Relaxed structures: Na3NpO4

In Na3NpO4, every Na atom was replaced by Li or Ag. Each began in the structure of Na3NpO4, and the atoms and the lattice relaxed within its symmetry.

Na3NpO4 (Fmmm), spin-polarized, relaxed in r2SCAN:
{"group": "Fmmm", "cell": {"a": 6.634, "b": 9.535, "c": 13.28}, "sites": [["Na", "8e", 0.25, 0.25, 0], ["Na", "8f", 0.25, 0.25, 0.25], ["Na", "8i", 0, 0, 0.3827], ["Np", "8i", 0, 0, 0.1309], ["O", "8d", 0.25, 0, 0.25], ["O", "8g", 0.2208, 0, 0], ["O", "16m", 0, 0.2072, 0.1273]]}

Li3NpO4 (Fmmm), spin-polarized, relaxed in r2SCAN:
{"group": "Fmmm", "cell": {"a": 6.315, "b": 8.223, "c": 12.877}, "sites": [["Li", "8e", 0.25, 0.25, 0], ["Li", "8f", 0.25, 0.25, 0.25], ["Li", "8i", 0, 0, 0.3909], ["Np", "8i", 0, 0, 0.1313], ["O", "8d", 0.25, 0, 0.25], ["O", "8g", 0.2384, 0, 0], ["O", "16m", 0, 0.2403, 0.127]]}
